Relaxed structures: Co2Ag2Al3

Films of Co2Ag2Al3 with (010) faces were cut to different thicknesses. Each has the bulk's composition, and bare surfaces. Indices refer to the conventional cell of the ordered crystal (Cm). The in-plane lattice was held at the bulk's, and all atoms relaxed.

The (010) surface of Co2Ag2Al3 (Cm), 4.3 Å film, relaxed in PBE (GPAW):
21
Lattice="10.924 -0.0016 0 -1.5519 6.6359 0 0 0 15.8488" pbc="T T F"
Ag 2.401 5.092 6.381
Ag 0.381 2.664 6.453
Al 2.515 0.824 6.565
Al 6.642 0.922 6.55
Al 4.648 2.758 6.558
Co 9.035 4.715 6.836
Co 7.205 6.216 6.846
Al -0.043 0.293 7.924
Co 4.581 0.705 7.924
Ag 8.815 2.116 7.924
Co 2.671 2.813 7.924
Al 6.983 3.946 7.924
Al 0.31 4.911 7.924
Ag 4.749 5.18 7.924
Co 9.035 4.715 9.012
Co 7.205 6.216 9.002
Al 2.515 0.824 9.284
Al 6.642 0.922 9.299
Al 4.648 2.758 9.29
Ag 0.381 2.664 9.396
Ag 2.401 5.092 9.468

The (010) surface of Co2Ag2Al3 (Cm), 5.7 Å film, relaxed in PBE (GPAW):
28
Lattice="10.924 -0.0016 0 -1.5519 6.6359 0 0 0 17.2731" pbc="T T F"
Ag 0.407 2.49 6.418
Ag 2.469 5.235 6.514
Al 6.562 1.052 6.62
Al 2.506 0.87 6.725
Al 4.521 2.975 6.785
Co 7.206 6.112 6.79
Co 9.135 4.51 6.858
Ag 8.801 1.984 7.615
Al 10.885 0.012 7.724
Al 7.028 3.962 7.834
Al 0.397 4.633 7.906
Ag 4.836 5.419 7.865
Co 4.544 0.932 8.034
Co 2.549 2.935 8.12
Co 9.23 4.249 9.239
Co 7.235 6.252 9.153
Al 2.341 0.645 9.439
Al 6.635 1.315 9.367
Ag 0.15 2.102 9.408
Al 4.647 3.331 9.55
Ag 2.563 5.302 9.658
Co 4.449 1.193 10.416
Co 2.52 2.795 10.483
Al 7.192 4.187 10.548
Al 9.207 6.292 10.488
Al 0.324 4.371 10.653
Ag 8.706 1.916 10.759
Ag 5.093 5.807 10.855

The (010) surface of Co2Ag2Al3 (Cm), 7.1 Å film, relaxed in PBE (GPAW):
35
Lattice="10.924 -0.0016 0 -1.5519 6.6359 0 0 0 18.6975" pbc="T T F"
Ag 2.14 5.084 6.25
Ag 0.455 2.652 6.43
Al 4.671 2.697 6.548
Al 2.453 0.808 6.589
Al 6.759 1.081 6.712
Co 8.989 4.783 6.951
Co 7.142 6.25 7.097
Ag 4.68 5.145 7.275
Co 4.602 0.686 7.837
Ag 8.879 2.211 7.831
Al -0.042 0.296 7.926
Co 2.762 2.849 7.902
Al 0.245 4.9 7.934
Al 6.958 4.021 8.005
Al 6.512 0.346 9.349
Al 2.596 0.849 9.349
Ag 0.416 2.603 9.349
Al 4.751 2.681 9.349
Co 9.114 4.649 9.349
Ag 2.572 5.092 9.349
Co 7.298 6.321 9.349
Al 6.958 4.021 10.692
Al -0.042 0.296 10.771
Co 2.762 2.849 10.795
Al 0.245 4.9 10.764
Co 4.602 0.686 10.86
Ag 8.879 2.211 10.866
Ag 4.68 5.145 11.423
Co 7.142 6.25 11.6
Co 8.989 4.783 11.746
Al 6.759 1.081 11.985
Al 2.453 0.808 12.108
Al 4.671 2.697 12.149
Ag 0.455 2.652 12.267
Ag 2.14 5.084 12.448
